Relaxed structures: WMoTe4

The amount of As in WMoTe4 was varied, by putting it in place of one Te atom (site 1 of 4) in cells of 24 and 12 atoms. In each cell the atoms and the lattice relaxed.

As substituting for Te (site 1 of 4) in WMoTe4 (Pmn21), 6.25% As, relaxed in r2SCAN+D3(BJ) (VASP):
24
Lattice="7.0026 0 0 3.5013 -6.3103 0.1112 -3.5013 0.227 -13.832" pbc="T T T"
Mo 0.085 -5.608 -13.582
Mo 3.417 -5.608 -13.582
Te -0.012 -1.767 -12.34
Te 3.513 -1.767 -12.34
Te 5.252 -4.961 -11.686
Te 1.751 -4.901 -11.58
Te 1.751 -2.011 -8.821
Te 5.252 -2.014 -8.81
Te 3.497 -5.131 -8.132
Te 7.007 -5.131 -8.132
W 0.007 -2.616 -6.847
W 3.494 -2.616 -6.847
Mo 1.751 -0.355 -6.677
Mo 5.252 -0.365 -6.652
Te 1.751 -4.149 -5.285
Te 5.252 -4.146 -5.293
Te 0.018 -0.98 -4.695
Te 3.483 -0.98 -4.695
Te 3.512 -4.248 -1.944
Te 6.992 -4.248 -1.944
Te 5.252 -1.092 -1.345
As 1.751 -1.17 -0.915
W 5.252 -3.578 0.021
W 8.753 -3.597 -0.022

As substituting for Te (site 1 of 4) in WMoTe4 (Pmn21), 6.25% As, relaxed in rev-vdW-DF2 (VASP):
24
Lattice="7.0028 0 0 3.5014 -6.321 0.1387 -3.5014 0.2892 -13.746" pbc="T T T"
Mo 0.078 -5.54 -13.469
Mo 3.423 -5.54 -13.469
Te -0.01 -1.683 -12.233
Te 3.512 -1.683 -12.233
Te 5.252 -4.882 -11.551
Te 1.751 -4.834 -11.454
Te 1.751 -1.994 -8.794
Te 5.252 -2 -8.779
Te 3.496 -5.135 -8.07
Te 7.008 -5.135 -8.07
W 0.011 -2.601 -6.795
W 3.491 -2.601 -6.795
Mo 5.252 -0.355 -6.598
Mo 1.751 -0.343 -6.625
Te 1.751 -4.138 -5.215
Te 5.252 -4.133 -5.226
Te 0.02 -0.964 -4.617
Te 3.481 -0.964 -4.617
Te 3.51 -4.253 -1.946
Te 6.994 -4.253 -1.946
Te 5.252 -1.088 -1.344
As 1.751 -1.153 -0.983
W 5.252 -3.577 0.036
W 8.753 -3.585 -0.004

As substituting for Te (site 1 of 4) in WMoTe4 (Pmn21), 12.5% As, relaxed in r2SCAN+D3(BJ) (VASP):
12
Lattice="3.4786 0 0 0 6.3175 -0.0838 0 -0.1633 13.6262" pbc="T T T"
Mo 0 0.475 0.088
Te 0 4.335 1.316
Te 1.739 1.141 2.044
Te 1.739 4.116 4.846
Te 0 0.989 5.521
W 0 3.502 6.817
Mo 1.739 5.754 7.011
Te 1.739 1.952 8.352
Te 0 5.12 8.994
Te 0 1.937 11.545
As 1.739 5.012 12.47
W 1.739 2.576 13.486

As substituting for Te (site 1 of 4) in WMoTe4 (Pmn21), 12.5% As, relaxed in rev-vdW-DF2 (VASP):
12
Lattice="3.478 0 0 0 6.327 -0.1157 0 -0.2332 13.5636" pbc="T T T"
Mo 0 0.494 0.087
Te 0 4.372 1.315
Te 1.739 1.169 2.061
Te 1.739 4.071 4.767
Te 0 0.924 5.479
W 0 3.458 6.763
Mo 1.739 5.703 6.957
Te 1.739 1.905 8.315
Te 0 5.075 8.968
Te 0 1.877 11.453
As 1.739 4.966 12.34
W 1.739 2.527 13.412
